Relaxed structures: Ca4P2O

In Ca4P2O, one O atom in 5 was replaced by N or Cl. All runs used one cell of 35 atoms, in which the atoms and the lattice relaxed.

N substituting for O in Ca4P2O (I4/mmm), 1 in 5, relaxed in PBE:
{"group": "I4/m", "cell": {"a": 10.123, "c": 15.031}, "sites": [["Ca", "4c", 0, 0.5, 0], ["Ca", "4e", 0, 0, 0.3332], ["Ca", "8h", 0.0996, 0.2005, 0.5], ["Ca", "8h", 0.1007, 0.1996, 0], ["Ca", "16i", 0.0978, 0.7014, 0.1736], ["N", "2b", 0, 0, 0.5], ["O", "8h", 0.0981, 0.7008, 0], ["P", "4e", 0, 0, 0.1371], ["P", "16i", 0.1021, 0.6963, 0.3636]]}

N substituting for O in Ca4P2O (I4/mmm), 1 in 5, relaxed in r2SCAN:
{"group": "I4/m", "cell": {"a": 10.085, "c": 14.978}, "sites": [["Ca", "4c", 0, 0.5, 0], ["Ca", "4e", 0, 0, 0.3334], ["Ca", "8h", 0.0996, 0.2005, 0.5], ["Ca", "8h", 0.1007, 0.1996, 0], ["Ca", "16i", 0.0981, 0.7011, 0.1727], ["N", "2b", 0, 0, 0.5], ["O", "8h", 0.0981, 0.7008, 0], ["P", "4e", 0, 0, 0.1368], ["P", "16i", 0.102, 0.6963, 0.3636]]}

Cl substituting for O in Ca4P2O (I4/mmm), 1 in 5, relaxed in PBE:
35
Lattice="4.5967 9.2048 -0.0131 9.2326 -4.622 0.0058 -2.3175 6.9239 -7.5578" pbc="T T T"
O 4.648 13.82 -7.556
Ca 2.292 4.652 -7.521
Ca 4.566 6.921 -7.451
Ca 2.277 9.188 -7.519
Cl 9.192 9.204 -7.538
O 4.606 4.68 -7.401
Ca 2.493 13.846 -7.381
Ca 9.223 6.682 -7.304
P 2.371 11.464 -5.557
P 6.921 2.347 -5.51
P 2.21 6.924 -5.543
P 6.87 7.015 -5.512
P 6.875 11.5 -5.509
Ca 4.681 4.52 -4.936
Ca 0.117 4.68 -4.868
Ca 9.219 4.27 -4.787
Ca 4.678 9.36 -4.849
Ca 8.788 9.329 -4.738
Ca 2.651 6.827 -2.808
Ca 11.419 7.085 -2.762
Ca 6.664 2.186 -2.658
Ca 6.894 6.788 -2.655
Ca 2.261 2.514 -2.593
P 9.205 -0.078 -2.02
P 4.655 -0.032 -2.001
P 4.573 4.62 -2.043
P 9.206 4.694 -2.007
P 4.562 9.131 -2.018
Ca 8.987 2.267 -0.252
Ca 2.318 -0.004 -0.129
O 2.283 2.241 -0.083
O 6.828 2.294 -0.148
Ca 11.491 4.812 -0.132
Ca 9.217 -2.318 -0.011
Ca 6.905 4.593 -0.024
